Relaxed structures: HfZr3Se8

Hydrostatic pressure was applied to HfZr3Se8. The atoms and the lattice relaxed at each pressure.

HfZr3Se8 (P-43m), at 0.5 GPa, relaxed in PBEsol (ABINIT):
{"group": "P-43m", "cell": {"a": 6.513}, "sites": [["Hf", "1b", 0.5, 0.5, 0.5], ["Se", "4e", 0.2143, 0.2143, 0.2143], ["Se", "4e", 0.2721, 0.2721, 0.7279], ["Zr", "3d", 0, 0, 0.5]]}

HfZr3Se8 (P-43m), at 1 GPa, relaxed in PBEsol (ABINIT):
{"group": "P-43m", "cell": {"a": 6.501}, "sites": [["Hf", "1b", 0.5, 0.5, 0.5], ["Se", "4e", 0.2147, 0.2147, 0.2147], ["Se", "4e", 0.2719, 0.2719, 0.7281], ["Zr", "3d", 0, 0, 0.5]]}

HfZr3Se8 (P-43m), at 2 GPa, relaxed in PBEsol (ABINIT):
{"group": "P-43m", "cell": {"a": 6.479}, "sites": [["Hf", "1b", 0.5, 0.5, 0.5], ["Se", "4e", 0.2154, 0.2154, 0.2154], ["Se", "4e", 0.2715, 0.2715, 0.7285], ["Zr", "3d", 0, 0, 0.5]]}
